Magnetic moments of Er2V2Ti2Si5 (Ibam)

The starting structure is that of Ti4Cr2Ge5 (Ibam), with the Ti on one of its sites replaced by Er, Cr replaced by V, and Ge replaced by Si.

VASP relaxed the atoms and the lattice in PBE, with PBE PAW potentials (Si, Ti_pv, V_pv, Er_3), a 520 eV cutoff, Gaussian smearing of 0.1 eV and 5×5×5 k-points along the computed cell's own vectors. The spins are collinear and spin–orbit coupling is left out, so no moment has an orbital part. An atom's moment is the part within a sphere round it, so the atoms' moments needn't add up to the cell's.

Computing times, on virtual CPUs of a shared Intel Xeon server
Method | k-points | Work | Runs | Total CPU time
PBE (VASP) | 5×5×5 | 1 cell of 22 atoms, relaxed | 6 | 7.1 h
A total includes any relaxation, mostly from another method's geometry, and further runs for band edges, spin states, other properties or references, whose cells and meshes can differ.

The 4f electrons of Er are frozen in the core, as in Er³⁺, so no computed moment includes theirs. By Hund's rules the free ion has 9 μB, from spin and orbit together, and a crystal's field can lower that. The PBE formation energy is against the pure elements, each relaxed by the same method, and has no fitted corrections. In a test on known compounds, such values lay typically 0.05 eV per atom from measured enthalpies, and over 0.18 in one case of ten. It doesn't show whether the crystal is stable against other compounds.

The crystal is orthorhombic (Ibam). Its 22-atom cell in fractional coordinates:
a, b, c = 5.233, 8.07, 9.944 Å; α, β, γ = 113.94°, 74.74°, 90°
Si 0.214 0.9963 0.572
Si 0.786 0.0037 0.428
Si 0.286 0.4243 0.428
Si 0.714 0.5757 0.572
Si 0.4004 0.7122 0.1991
Si 0.5996 0.2878 0.8009
Si 0.0996 0.5131 0.8009
Si 0.9004 0.4869 0.1991
Si 0.25 0 0
Si 0.75 0 0
Ti 0.3556 0.0489 0.2889
Ti 0.6444 0.9511 0.7111
Ti 0.1444 0.7601 0.7111
Ti 0.8556 0.2399 0.2889
V 0.957 0.293 0.586
V 0.543 0.707 0.414
V 0.043 0.707 0.414
V 0.457 0.293 0.586
Er 0.0568 0.2336 0.8865
Er 0.9432 0.7664 0.1135
Er 0.4432 0.3471 0.1135
Er 0.5568 0.6529 0.8865

Spin moments in μB, without the 4f electrons of Er, in the same order of atoms:
PBE: 0.00 0.00 0.00 0.00 0.00 0.00 0.00 0.00 0.00 0.00 0.00 0.00 0.00 0.00 0.00 0.00 0.00 0.00 0.00 0.00 0.00 0.00

Net spin moment of the 22-atom cell, without the 4f electrons of Er: PBE gives 0.00 μB
Formation energy: PBE gives −0.545 eV/atom
Volume: PBE gives 16.71 Å³ per atom

In PBE the state given has no atom with a moment of 0.1 μB or more, and no gap or one of under 0.1 eV. Its spins started with sizes of 2.5 μB on V. The crystal was first relaxed from a start with parallel spins, and two other patterns of signs were then tried at that geometry. Both ended with much the same moments as the first. An order that wasn't tried may lie lower. The relaxation kept the symmetry of the atoms and their starting spins. Any distortions of under 0.02 Å were then averaged out.